Orthorhombic Ni2GaBi from first principles

The starting structure is that of PdGe (Pnma), with Pd replaced by Ni and Ge replaced by equal parts of Ga and Bi in one ordered arrangement.

Structure relaxed by PBEsol in the program VASP. Relaxed separately: the machine-learned potential SevenNet-l3i5.

Computing times, on virtual CPUs of a shared server
Method | k-points | One run
PBEsol (VASP) | 10×6×7 | 3.1 min on 2 CPUs
SevenNet-l3i5 | n/a | under 1 s on 1 CPU
One run is the wall time to compute the 8-atom cell from scratch, at fixed geometry with those k-points, plus any analysis of its bands, orbitals and charges, which differs between methods.

The density of states is a broadened average over interpolated bands, and can be 20% or more from the value at the Fermi level itself. The properties listed below are for a state with no moment on Ni.

The crystal is orthorhombic (Pmc21). Its primitive cell in fractional coordinates:
a, b, c = 3.7, 6.007, 5.71 Å; α, β, γ = 90°, 90°, 90°
Ni 0 0.9396 0.0178
Ni 0.5 0.6154 0.01
Ni 0 0.0604 0.5178
Ni 0.5 0.3846 0.51
Ga 0.5 0.1007 0.7984
Ga 0.5 0.8993 0.2984
Bi 0 0.3491 0.1738
Bi 0 0.6509 0.6738

At 0 K, PBEsol finds no imaginary vibration at the zone centre, though SevenNet-l3i5 finds it unstable, with imaginary vibration in a supercell of 64 atoms (down to 46i cm⁻¹).

Formation energy (eV/atom): PBEsol gives −0.106, SevenNet-l3i5 gives −0.096
Volume per atom (Å³): PBEsol gives 15.87, SevenNet-l3i5 gives 16.70
Bulk modulus (GPa): PBEsol gives 112, SevenNet-l3i5 gives 87
Density of states at E_F (states/eV per atom): PBEsol gives 0.34
Shear modulus (GPa): PBEsol gives 40, SevenNet-l3i5 gives 23
Highest phonon at Γ (cm⁻¹): PBEsol gives 237, SevenNet-l3i5 gives 255

It has no band gap in PBEsol, and the states at the Fermi level are mainly Ni d.